Relaxed structures: GaP

In GaP, every P atom was replaced by N, As or Sb. Each began in the structure of GaP, and the atoms and the lattice relaxed within its symmetry.

GaP (R-3m), relaxed in LAK (VASP):
{"group": "R-3m", "cell": {"a": 3.898, "c": 19.376}, "sites": [["Ga", "6c", 0, 0, 0.435], ["P", "6c", 0, 0, 0.0567]]}

GaN (R-3m), relaxed in r2SCAN (VASP):
{"group": "R-3m", "cell": {"a": 3.161, "c": 16.635}, "sites": [["Ga", "6c", 0, 0, 0.4264], ["N", "6c", 0, 0, 0.0458]]}

GaN (R-3m), relaxed in LAK (VASP):
{"group": "R-3m", "cell": {"a": 3.205, "c": 16.845}, "sites": [["Ga", "6c", 0, 0, 0.4256], ["N", "6c", 0, 0, 0.0456]]}

GaAs (R-3m), relaxed in r2SCAN (VASP):
{"group": "R-3m", "cell": {"a": 4.011, "c": 19.912}, "sites": [["As", "6c", 0, 0, 0.0614], ["Ga", "6c", 0, 0, 0.4381]]}

GaAs (R-3m), relaxed in LAK (VASP):
{"group": "R-3m", "cell": {"a": 4.085, "c": 20.244}, "sites": [["As", "6c", 0, 0, 0.0609], ["Ga", "6c", 0, 0, 0.4375]]}

GaSb (R-3m), relaxed in LAK (VASP):
{"group": "R-3m", "cell": {"a": 4.444, "c": 21.802}, "sites": [["Ga", "6c", 0, 0, 0.4419], ["Sb", "6c", 0, 0, 0.0661]]}

GaAs (R-3m), held on the lattice of GaP, relaxed in r2SCAN (VASP):
{"group": "R-3m", "cell": {"a": 3.84, "c": 19.105}, "sites": [["As", "6c", 0, 0, 0.0618], ["Ga", "6c", 0, 0, 0.4385]]}

GaAs (R-3m), held on the lattice of GaP, relaxed in LAK (VASP):
{"group": "R-3m", "cell": {"a": 3.897, "c": 19.376}, "sites": [["As", "6c", 0, 0, 0.0614], ["Ga", "6c", 0, 0, 0.4382]]}
